Crystal record: Cd5HgS4Se2 (P3m1)

The starting structure is that of CdS (P6_3mc), with 1/6 of the Cd replaced by Hg and 1/3 of the S replaced by Se in one ordered arrangement.

Method
Structure relaxed by HSE06 in the program VASP. Relaxed separately: r2SCAN (VASP).

Computing times, on virtual CPUs of a shared Intel Xeon server
Method | k-points | One run
HSE06 (VASP) | 4×4×1 | 11 min on 12 CPUs
r2SCAN (VASP) | 9×9×2 | 3.4 min on 12 CPUs
SCAN+rVV10 (VASP) | 9×9×2 | 3.7 min on 16 CPUs
M06-SX (VASP) | 5×5×1 | 5.9 min on 12 CPUs
One run is the wall time to compute the 12-atom cell from scratch, at fixed geometry with those k-points, plus any analysis of its bands, orbitals and charges, which differs between methods. Semilocal runs correct the energies, forces and stresses of HSE06 (VASP) for a coarse k-mesh, and a single run's time leaves them out.

Spin-orbit coupling is left out of the properties listed below, though the crystal holds Hg. The formation energy's elemental references include the S8 molecule. The HSE06 k-mesh is coarse, which can put its gap about 0.05 eV off.

Structure
{"space_group": "P3m1 (No. 156)", "abc_angstrom": [4.236, 4.236, 20.699], "angles": [90, 90, 120], "sites": [["S", "1a", 0, 0, 0.1214], ["S", "1a", 0, 0, 0.4587], ["S", "1b", 0.3333, 0.6667, 0.9595], ["S", "1a", 0, 0, 0.7976], ["Se", "1b", 0.3333, 0.6667, 0.2885], ["Se", "1b", 0.3333, 0.6667, 0.6276], ["Cd", "1b", 0.3333, 0.6667, 0.1596], ["Cd", "1a", 0, 0, 0.9978], ["Cd", "1a", 0, 0, 0.3351], ["Cd", "1b", 0.3333, 0.6667, 0.8359], ["Cd", "1a", 0, 0, 0.6741], ["Hg", "1b", 0.3333, 0.6667, 0.4983]]}

Stability
At 0 K, the machine-learned potential SevenNet-0 finds no imaginary vibration in a supercell of 48 atoms.

Properties
Band gap (eV): HSE06 gives 1.30, r2SCAN gives 0.75
Formation energy (eV/atom): HSE06 gives −0.656, r2SCAN gives −0.678
Volume per atom (Å³): HSE06 gives 26.81, r2SCAN gives 26.76

In HSE06 the gap is direct; the valence edge is mainly Se p and S p; the conduction edge is mainly Hg s, Cd s and S s. Local-orbital PBEsol in the program GPAW disagrees on the band gap, giving 0.28 eV. PBEsol in the program VASP disagrees on the band gap, giving 0.31 eV.